Relaxed structures: AgInI4

One point defect at a time was put into AgInI4: I vacancy (next to 1 Ag and 2 In); H interstitial. The perfect cell has 24 atoms. Its lattice was held, and the atoms relaxed.

A neutral I vacancy (next to 1 Ag and 2 In) in AgInI4 (P2/m), 24-atom cell, relaxed in PBE+D3(BJ) (VASP):
23
Lattice="-6.6912 0 -7.2992 6.7246 0 -7.3292 6.7079 -8.4734 -0.015" pbc="T T T"
Ag 0.141 0 -14.464
I 5.035 -6.395 -13.365
I 1.84 -4.088 -12.288
I 1.833 0 -12.056
In 6.709 -6.393 -10.948
In 0.001 -2.08 -10.933
I 4.952 -4.29 -9.789
I -1.741 0 -9.709
I 1.618 -6.413 -8.607
I 8.433 -6.311 -8.593
I 1.725 -2.163 -8.578
Ag 6.584 -4.272 -7.336
Ag -0.124 -4.202 -7.321
Ag 0.094 0 -7.324
I 5.018 -2.079 -6.051
I 4.966 -6.423 -5.983
I -1.741 -2.05 -5.968
I 1.823 -4.386 -4.974
I 1.753 0 -4.87
In 6.882 -6.137 -3.814
In 0.174 -2.337 -3.799
I 4.935 -4.183 -2.475
I 1.602 -2.061 -1.292

A neutral H interstitial in AgInI4 (P2/m), 24-atom cell, relaxed in PBE+D3(BJ) (VASP):
25
Lattice="-6.6912 0 -7.2992 6.7246 0 -7.3292 6.7079 -8.4734 -0.015" pbc="T T T"
I 4.963 -6.425 -13.269
I 1.779 -4.19 -12.194
I 1.699 -0.006 -12.125
In 6.718 -6.35 -10.92
In -0.01 -2.184 -10.949
I 5.013 -4.193 -9.748
I -1.69 -0.041 -9.701
I 8.416 -6.36 -8.561
I 1.867 -6.301 -8.556
H 1.829 -4.567 -8.582
I 1.672 -2.302 -8.516
Ag 6.665 -8.381 -7.255
Ag 6.728 -4.224 -7.299
Ag 6.509 -0.133 -7.191
Ag -0.573 -4.113 -7.102
I 4.831 -6.295 -6.126
I 4.909 -2.211 -5.955
I -1.826 -1.914 -5.891
I 1.614 -4.208 -4.889
I 1.75 -0.021 -4.877
In 6.57 -6.341 -3.788
In -0.007 -2.03 -3.596
I 4.887 -4.207 -2.384
I 4.923 -8.464 -2.344
I 1.678 -1.982 -1.216
